Relaxed structures: Sr2PtAuN

One point defect at a time was put into Sr2PtAuN: Au-on-Sr antisite; Au interstitial. The perfect cell has 30 atoms. Its lattice was held, and the atoms relaxed.

Sr2PtAuN (P4/mmm), relaxed in PBEsol (Quantum ESPRESSO):
{"group": "P4/mmm", "cell": {"a": 5.319, "c": 3.812}, "sites": [["Au", "1c", 0.5, 0.5, 0], ["N", "1b", 0, 0, 0.5], ["Pt", "1a", 0, 0, 0], ["Sr", "2e", 0, 0.5, 0.5]]}

A neutral Au-on-Sr antisite in Sr2PtAuN (P4/mmm), 30-atom cell, relaxed in r2SCAN (VASP):
{"group": "Fmmm", "cell": {"a": 10.777, "b": 10.777, "c": 23.087}, "sites": [["Au", "4a", 0, 0, 0], ["Au", "8c", 0, 0.25, 0.25], ["Au", "16m", 0, 0.2413, 0.0776], ["N", "8g", 0.2418, 0, 0.5], ["N", "16n", 0.2492, 0, 0.1659], ["Pt", "8d", 0.25, 0, 0.25], ["Pt", "16n", 0.2421, 0, 0.4178], ["Sr", "4b", 0, 0, 0.5], ["Sr", "8e", 0.25, 0.25, 0], ["Sr", "8i", 0, 0, 0.1575], ["Sr", "8i", 0, 0, 0.3348], ["Sr", "16j", 0.25, 0.25, 0.1665]]}

A neutral Au-on-Sr antisite in Sr2PtAuN (P4/mmm), 30-atom cell, relaxed in PBEsol (Quantum ESPRESSO):
{"group": "Fmmm", "cell": {"a": 10.638, "b": 10.638, "c": 22.873}, "sites": [["Au", "4a", 0, 0, 0], ["Au", "8c", 0, 0.25, 0.25], ["Au", "16m", 0, 0.2331, 0.0746], ["N", "8g", 0.2451, 0, 0.5], ["N", "16n", 0.2494, 0, 0.1661], ["Pt", "8d", 0.25, 0, 0.25], ["Pt", "16n", 0.2454, 0, 0.4177], ["Sr", "4b", 0, 0, 0.5], ["Sr", "8e", 0.25, 0.25, 0], ["Sr", "8i", 0, 0, 0.1603], ["Sr", "8i", 0, 0, 0.336], ["Sr", "16j", 0.25, 0.25, 0.1661]]}

A neutral Au interstitial in Sr2PtAuN (P4/mmm), 30-atom cell, relaxed in r2SCAN (VASP):
{"group": "Imm2", "cell": {"a": 7.62, "b": 23.087, "c": 7.62}, "sites": [["Au", "2a", 0, 0, 0.496], ["Au", "4d", 0, 0.114, 0.4959], ["Au", "4d", 0, 0.2429, 0.4959], ["Au", "4d", 0, 0.4133, 0.4958], ["N", "2a", 0, 0, 0.9962], ["N", "2b", 0, 0.5, 0.9962], ["N", "4d", 0, 0.1667, 0.9961], ["N", "4d", 0, 0.3333, 0.9961], ["Pt", "4d", 0, 0.0835, 0.9961], ["Pt", "4d", 0, 0.25, 0.9961], ["Pt", "4d", 0, 0.4165, 0.9962], ["Sr", "4c", 0.2328, 0.5, 0.7289], ["Sr", "4c", 0.233, 0.5, 0.2632], ["Sr", "8e", 0.2423, 0.3312, 0.7384], ["Sr", "8e", 0.2425, 0.3312, 0.2536]]}

A neutral Au interstitial in Sr2PtAuN (P4/mmm), 30-atom cell, relaxed in PBEsol (Quantum ESPRESSO):
{"group": "Imm2", "cell": {"a": 7.522, "b": 22.873, "c": 7.522}, "sites": [["Au", "2a", 0, 0, 0.4961], ["Au", "4d", 0, 0.114, 0.4958], ["Au", "4d", 0, 0.2423, 0.4959], ["Au", "4d", 0, 0.4132, 0.496], ["N", "2a", 0, 0, 0.9962], ["N", "2b", 0, 0.5, 0.9962], ["N", "4d", 0, 0.1667, 0.9961], ["N", "4d", 0, 0.3333, 0.9961], ["Pt", "4d", 0, 0.0835, 0.9962], ["Pt", "4d", 0, 0.25, 0.9961], ["Pt", "4d", 0, 0.4165, 0.9962], ["Sr", "4c", 0.2325, 0.5, 0.7287], ["Sr", "4c", 0.2326, 0.5, 0.2636], ["Sr", "8e", 0.2421, 0.3312, 0.7381], ["Sr", "8e", 0.2422, 0.3312, 0.2538]]}
